Computed properties of RbNa5As2 (Immm)

The starting structure is a calculated one from the Alexandria database (agm003476326).

How was it computed?
HSE06: hybrid DFT (VASP), gave the structure
r2SCAN: meta-GGA DFT (VASP), relaxed for itself
MACE-MPA-0: machine-learned potential, relaxed for itself
TASK: meta-GGA DFT (VASP), at the HSE06 geometry

Computing times, on virtual CPUs of a shared Intel Xeon server
Method | k-points | One run
HSE06 (VASP) | 3×3×3 | 7 min on 6 CPUs
r2SCAN (VASP) | 5×5×5 | 3.2 min on 2 CPUs
TASK (VASP) | 5×5×5 | 6.5 min on 1 CPU
sX-LDA (VASP) | 3×3×3 | 4.3 min on 8 CPUs
MACE-MPA-0 | n/a | under 1 s on 1 CPU
One run is the wall time to compute the 8-atom cell from scratch, at fixed geometry with those k-points, plus any analysis of its bands, orbitals and charges, which differs between methods. Semilocal runs correct the energies, forces and stresses of HSE06 (VASP) for a coarse k-mesh, and a single run's time leaves them out.

TASK is a meta-GGA for band gaps, whose exchange depends strongly on the kinetic energy density, with LDA correlation. The HSE06 k-mesh is coarse, which can put its gap about 0.05 eV off.

Where are the atoms?
The crystal is orthorhombic (Immm). Its primitive cell in extended XYZ format, in Å:
8
Lattice="-2.4948 4.4742 5.7396 2.4948 -4.4742 5.7396 2.4948 4.4742 -5.7396" pbc="T T T"
Na 0 4.474 0
Na 0 1.572 3.467
Na 2.495 2.902 2.273
Na 2.495 2.902 -2.273
Na 0 1.572 8.012
As 2.495 0 2.914
As 0 4.474 2.826
Rb 0 0 0

What is known of its stability?
At 0 K, PBEsol in the program GPAW finds almost no stiffness against one strain.

What does the calculation predict?
Band gap (eV): HSE06 gives 0.35, r2SCAN gives 0.21, TASK gives 1.10
Formation energy (eV/atom): HSE06 gives −0.425, r2SCAN gives −0.499, MACE-MPA-0 gives −0.365
Volume per atom (Å³): HSE06 gives 32.03, r2SCAN gives 31.84, MACE-MPA-0 gives 32.40
Bulk modulus (GPa): MACE-MPA-0 gives 17
Harmonic-mean electron mass (m_e): TASK gives 0.238
Highest TO phonon at Γ (cm⁻¹): MACE-MPA-0 gives 242

In HSE06 the valence edge is mainly As p; the conduction edge is mainly As s and Na s.